Relaxed structures: NiNb2S5

Sheets with different numbers of (010) layers were taken from layered NiNb2S5, stacked as in the bulk. Indices refer to the conventional cell of the ordered crystal (Cmcm). Each sheet stands free in vacuum, and its atoms and in-plane lattice relaxed.

A sheet of NiNb2S5 (Cmcm), 1 layer, relaxed in PBE+D3(BJ) (GPAW):
16
Lattice="15.0285 0 0 0 3.3584 0 0 0 16.9976" pbc="T T F"
S 2.076 1.679 6.465
S 5.438 1.679 6.465
S 8.255 0 7.198
S 14.287 0 7.198
S 11.271 1.679 7.634
Ni 3.757 1.679 7.883
Nb 1.594 0 8.175
Nb 5.92 0 8.175
Nb 9.109 1.679 8.823
Nb 13.434 1.679 8.823
Ni 11.271 0 9.114
S 3.757 0 9.363
S 0.741 1.679 9.8
S 6.773 1.679 9.8
S 9.59 0 10.532
S 12.952 0 10.532

A sheet of NiNb2S5 (Cmcm), 2 layers, relaxed in PBE+D3(BJ) (GPAW):
32
Lattice="15.024 0 0 0 3.3553 0 0 0 22.9325" pbc="T T F"
S 2.083 1.678 6.454
S 5.429 1.678 6.454
S 8.245 0 7.168
S 14.291 0 7.168
S 11.268 1.678 7.598
Ni 3.756 1.678 7.882
Nb 1.596 0 8.162
Nb 5.916 0 8.162
Nb 9.11 1.678 8.792
Nb 13.426 1.678 8.792
Ni 11.268 0 9.08
S 3.756 0 9.359
S 0.732 1.678 9.778
S 6.78 1.678 9.778
S 9.586 0 10.493
S 12.95 0 10.493
S 2.074 0 12.44
S 5.438 0 12.44
S 8.244 1.678 13.155
S 14.292 1.678 13.155
S 11.268 0 13.573
Ni 3.756 0 13.853
Nb 1.598 1.678 14.141
Nb 5.914 1.678 14.141
Nb 9.108 0 14.771
Nb 13.428 0 14.771
Ni 11.268 1.678 15.05
S 3.756 1.678 15.334
S 0.733 0 15.765
S 6.779 0 15.765
S 9.595 1.678 16.478
S 12.941 1.678 16.478
